Relaxed structures: LiV2O5

In LiV2O5, every V atom was replaced by Nb or Ta. Each began in the structure of LiV2O5, and the atoms and the lattice relaxed within its symmetry.

LiV2O5 (Pmmn), spin-polarized, unstable to distortion according to a learned potential, relaxed in PBE+D3(BJ):
{"group": "Pmmn", "origin": 2, "cell": {"a": 3.59, "b": 11.258, "c": 4.615}, "sites": [["Li", "2b", 0.25, 0.75, 0.2549], ["O", "2a", 0.25, 0.25, 0.5148], ["O", "4e", 0.25, 0.1124, 0.034], ["O", "4e", 0.25, 0.5741, 0.4842], ["V", "4e", 0.25, 0.0974, 0.3802]]}

LiTa2O5 (Pmmn), held on the lattice of LiV2O5, relaxed in PBE+D3(BJ):
{"group": "Pmmn", "origin": 2, "cell": {"a": 3.59, "b": 11.256, "c": 4.614}, "sites": [["Li", "2b", 0.25, 0.75, 0.3569], ["O", "2a", 0.25, 0.25, 0.3616], ["O", "4e", 0.25, 0.0896, 0.8972], ["O", "4e", 0.25, 0.5872, 0.5225], ["Ta", "4e", 0.25, 0.0797, 0.2906]]}
